Monoclinic KCrSb2S7 from first principles

KCrSb2S7 was modelled from KCrAs2S7 (C2; itself made from KCrP2S7 by substitution) by replacing As by Sb.

Method
Structure relaxed by PBEsol in the program VASP. Also run on that structure: the hybrid PBEsol0 (VASP).

Computing times, on virtual CPUs of a shared server
Method | k-points | One run
PBEsol (VASP) | 4×4×4 | 5.4 min on 2 CPUs
r2SCAN (VASP) | 4×4×4 | 13 min on 4 CPUs
PBEsol0 (VASP) | 2×2×2 | 7.8 min on 4 CPUs
One run is the wall time to compute the 11-atom cell from scratch, at fixed geometry with those k-points, plus any analysis of its bands, orbitals and charges, which differs between methods.

The PBEsol0 k-mesh misses a band edge, which was reached by a step of 0.12 eV along the PBEsol bands. The formation energy's elemental references include the S8 molecule. The spins were started parallel, and another order may lie lower.

Structure
The crystal is monoclinic (C2). Its primitive cell in JSON:
{"lattice_angstrom": [[6.895, 0.09, -0.072], [-0.5992, 6.8695, -0.072], [-0.7013, -0.7753, 6.4064]], "species": ["S", "S", "S", "S", "S", "S", "S", "K", "Cr", "Sb", "Sb"], "fractional": [[0.9941, 0.0059, 0.0], [0.491, 0.2043, 0.7774], [0.3456, 0.3949, 0.2851], [0.6051, 0.6544, 0.7149], [0.4941, 0.8198, 0.2068], [0.1802, 0.5059, 0.7932], [0.7957, 0.509, 0.2226], [0.1355, 0.8645, 0.5], [0.4922, 0.5078, 0.0], [0.0476, 0.3654, 0.064], [0.6346, 0.9524, 0.936]]}

Stability
At 0 K, the machine-learned potential MACE-MPA-0 finds no imaginary vibration at the zone centre.

Properties
Property | PBEsol | PBEsol0
Band gap (eV) | 0.45 | 2.56
Formation energy (eV/atom) | −0.345 | n/a
Spin moment per atom (μB) | 0.27 | 0.27
Volume per atom (Å³) | 27.55 | n/a

In PBEsol the valence edge is mainly Cr d and S p; the conduction edge is mainly S p, Cr d and Sb s. The machine-learned potential MACE-MPA-0 disagrees on the volume per atom, giving 30.65 Å³. Local-orbital LDA in the program CP2K has no result, as its relaxation didn't settle in 14 steps.